Crystal record: In3Ga5N5As3 (Pmm2)

In3Ga5N5As3 was built from In3Ga5P5As3 (Pmm2; itself made from GaP by substitution) by replacing P by N.

How was it computed?
Structure relaxed by r2SCAN in the program VASP. Relaxed separately: PBEsol (VASP) and the machine-learned potential MACE-MPA-0.

Computing times, on virtual CPUs of a shared AMD EPYC server
Method | k-points | One run
r2SCAN (VASP) | 9×9×2 | 3.2 min on 16 CPUs
PBEsol (VASP) | 9×9×2 | 3.9 min on 8 CPUs
LAK (VASP) | 9×9×2 | 43 min on 8 CPUs
MVS (VASP) | 9×9×2 | 4.3 min on 8 CPUs
HSE06 (VASP) | 8×8×2 | 1.8 h on 16 CPUs
MACE-MPA-0 | n/a | under 1 s on 1 CPU
One run is the wall time to compute the 16-atom cell from scratch, at fixed geometry with those k-points, plus any analysis of its bands, orbitals and charges, which differs between methods. HSE06 (VASP) takes its exact exchange from every second k-point along each axis.

A machine-learned potential finds that this structure, once disturbed, distorts and gains at least 41 meV per atom. Optical values are for the mean permittivity over polarisations, from direct transitions, broadened by 0.1 eV or more, and lack excitons, local fields and phonons. They have a k-mesh of their own (12×12×4), which can leave them a few per cent off. Free electrons have Gaussian fillings of 0.2 eV here, and an assumed damping of 0.1 eV. In tests on transparent crystals, the index at 589 nm was typically 11% too high in PBEsol and 6% too high in r2SCAN. In tests on known metals, the reflectance of orange or red light was typically 5 points off, but up to 30 in coloured ones such as copper and gold. In tests on known crystals, the index and extinction at 193 nm were typically 0.1 off, and at times 0.6. The density of states is a broadened average over interpolated bands, and can be 20% or more from the value at the Fermi level itself.

Where are the atoms?
The crystal is orthorhombic (Pmm2). Its primitive cell in extended XYZ format, in Å:
16
Lattice="3.6489 0 0 0 3.5877 0 0 0 20.3888" pbc="T T T"
N 1.824 0 2.794
N 0 1.794 11.927
N 1.824 0 14.382
N 1.824 0 19.447
N 0 1.794 0.923
Ga 0 0 20.359
Ga 1.824 1.794 1.832
Ga 0 0 10.933
Ga 0 0 15.376
Ga 1.824 1.794 18.423
As 0 1.794 5.839
As 1.824 0 9.403
As 0 1.794 16.914
In 0 0 4.003
In 1.824 1.794 7.594
In 1.824 1.794 13.155

What is known of its stability?
At 0 K, MACE-MPA-0 finds a vibration that is very soft or unstable.

What does the calculation predict?
Property | r2SCAN | PBEsol | MACE-MPA-0
Formation energy (eV/atom) | −0.178 | −0.098 | −0.105
Volume per atom (Å³) | 16.68 | 16.57 | 17.11
Reflectance at 589 nm (%) | 24.3 | 28.4 | n/a
Refractive index at 589 nm | 2.91 | 3.21 | n/a
Extinction coefficient at 193 nm | 2.02 | 2.12 | n/a
Density of states within 0.4 eV of E_F (states/eV per atom) | 0.08 | 0.13 | n/a

It has no band gap in r2SCAN. It has none in HSE06 either.